Relaxed structures: AuAl

Films of AuAl were cut with (001), (100), (110) or (101) faces. Each has the bulk's composition, and bare surfaces. Indices refer to the conventional cell of the ordered crystal (P4/nmm). On the tetragonal axes of the simpler crystal in which Al and Au aren't told apart, (001) is of the type {001}, (100) is of the type {100}, (110) is of the type {110} and (101) is of the type {201}. The in-plane lattice was held at the bulk's, and all atoms relaxed.

AuAl (P4/nmm), relaxed in r2SCAN+SOC:
{"group": "P4/nmm", "origin": 2, "cell": {"a": 3.562, "c": 5.239}, "sites": [["Al", "2c", 0.25, 0.25, 0.3404], ["Au", "2c", 0.25, 0.25, 0.8293]]}

The (001) surface of AuAl (P4/nmm), 10.5 Å film, relaxed in r2SCAN+SOC:
8
Lattice="3.5618 0 0 0 3.5618 0 0 0 21.7532" pbc="T T F"
Au 1.781 0 6.673
Al 0 1.781 7.265
Al 1.781 0 9.146
Au 0 1.781 9.939
Au 1.781 0 11.815
Al 0 1.781 12.607
Al 1.781 0 14.489
Au 0 1.781 15.08

The (100) surface of AuAl (P4/nmm), 10.6 Å film, relaxed in r2SCAN:
12
Lattice="3.5682 0 0 0 5.2633 0 0 0 21.8575" pbc="T T F"
Au 1.784 1.001 6.533
Al 1.784 3.594 6.583
Al 0 1.838 8.167
Au 0 4.414 8.317
Au 1.784 0.929 9.998
Al 1.784 3.488 10.07
Al 0 1.775 11.787
Au 0 4.334 11.86
Au 1.784 0.85 13.54
Al 1.784 3.426 13.69
Al 0 1.67 15.274
Au 0 4.263 15.324

The (100) surface of AuAl (P4/nmm), 10.6 Å film, relaxed in PBEsol:
12
Lattice="3.5429 0 0 0 5.2584 0 0 0 21.8575" pbc="T T F"
Au 1.771 0.957 6.583
Al 1.771 3.552 6.581
Al 0 1.831 8.209
Au 0 4.411 8.32
Au 1.771 0.901 10.016
Al 1.771 3.471 10.063
Al 0 1.787 11.794
Au 0 4.357 11.841
Au 1.771 0.847 13.538
Al 1.771 3.427 13.649
Al 0 1.706 15.276
Au 0 4.302 15.274

The (100) surface of AuAl (P4/nmm), 10.6 Å film, relaxed in r2SCAN+SOC:
12
Lattice="3.5618 0 0 0 5.2386 0 0 0 21.8575" pbc="T T F"
Au 1.781 0.977 6.554
Al 1.781 3.559 6.588
Al 0 1.824 8.178
Au 0 4.388 8.315
Au 1.781 0.918 10.003
Al 1.781 3.469 10.07
Al 0 1.77 11.788
Au 0 4.321 11.854
Au 1.781 0.85 13.542
Al 1.781 3.415 13.679
Al 0 1.68 15.269
Au 0 4.261 15.304

The (110) surface of AuAl (P4/nmm), 10.0 Å film, relaxed in r2SCAN:
16
Lattice="5.2633 0 0 0 5.0462 0 0 0 20.5158" pbc="T T F"
Au 0.906 1.262 6.38
Au 4.357 3.785 6.38
Al 3.52 1.262 6.488
Al 1.743 3.785 6.488
Al 1.773 1.262 8.863
Al 3.491 3.785 8.863
Au 4.335 1.262 9.082
Au 0.928 3.785 9.082
Au 0.928 1.262 11.433
Au 4.335 3.785 11.433
Al 3.491 1.262 11.652
Al 1.773 3.785 11.652
Al 1.743 1.262 14.028
Al 3.52 3.785 14.028
Au 4.357 1.262 14.136
Au 0.906 3.785 14.136

The (110) surface of AuAl (P4/nmm), 10.0 Å film, relaxed in PBEsol:
16
Lattice="5.2584 0 0 0 5.0104 0 0 0 20.5158" pbc="T T F"
Au 0.888 1.253 6.423
Au 4.37 3.758 6.423
Al 3.508 1.253 6.503
Al 1.751 3.758 6.503
Al 1.784 1.253 8.894
Al 3.475 3.758 8.894
Au 4.356 1.253 9.08
Au 0.903 3.758 9.08
Au 0.903 1.253 11.436
Au 4.356 3.758 11.436
Al 3.475 1.253 11.622
Al 1.784 3.758 11.622
Al 1.751 1.253 14.013
Al 3.508 3.758 14.013
Au 4.37 1.253 14.093
Au 0.888 3.758 14.093

The (110) surface of AuAl (P4/nmm), 10.0 Å film, relaxed in r2SCAN+SOC:
16
Lattice="5.2386 0 0 0 5.0371 0 0 0 20.5158" pbc="T T F"
Au 0.898 1.259 6.394
Au 4.341 3.778 6.394
Al 3.501 1.259 6.488
Al 1.738 3.778 6.488
Al 1.769 1.259 8.875
Al 3.47 3.778 8.875
Au 4.322 1.259 9.079
Au 0.916 3.778 9.079
Au 0.916 1.259 11.437
Au 4.322 3.778 11.437
Al 3.47 1.259 11.641
Al 1.769 3.778 11.641
Al 1.738 1.259 14.028
Al 3.501 3.778 14.028
Au 4.341 1.259 14.122
Au 0.898 3.778 14.122

The (101) surface of AuAl (P4/nmm), 8.8 Å film, relaxed in r2SCAN:
12
Lattice="6.3588 0 0 0 3.5682 0 0 0 21.2745" pbc="T T F"
Al 1.247 1.784 6.709
Au 5.983 0 7.515
Au 3.606 1.784 7.737
Al 2.011 0 8.792
Al 5.762 1.784 9.45
Au 4.109 0 10.532
Au 1.661 1.784 10.742
Al 0.008 0 11.825
Al 3.759 1.784 12.482
Au 2.164 0 13.537
Au 6.145 1.784 13.759
Al 4.523 0 14.565

The (101) surface of AuAl (P4/nmm), 8.8 Å film, relaxed in PBEsol:
12
Lattice="6.3406 0 0 0 3.5429 0 0 0 21.2745" pbc="T T F"
Al 1.226 1.771 6.716
Au 5.921 0 7.524
Au 3.589 1.771 7.755
Al 1.979 0 8.801
Al 5.744 1.771 9.461
Au 4.08 0 10.519
Au 1.673 1.771 10.755
Al 0.009 0 11.814
Al 3.774 1.771 12.474
Au 2.164 0 13.519
Au 6.172 1.771 13.75
Al 4.527 0 14.558

The (101) surface of AuAl (P4/nmm), 8.8 Å film, relaxed in r2SCAN+SOC:
12
Lattice="6.3347 0 0 0 3.5618 0 0 0 21.2745" pbc="T T F"
Al 1.239 1.781 6.721
Au 5.958 0 7.524
Au 3.593 1.781 7.75
Al 1.998 0 8.797
Al 5.74 1.781 9.452
Au 4.089 0 10.533
Au 1.659 1.781 10.742
Al 0.008 0 11.822
Al 3.75 1.781 12.478
Au 2.155 0 13.524
Au 6.125 1.781 13.751
Al 4.509 0 14.553
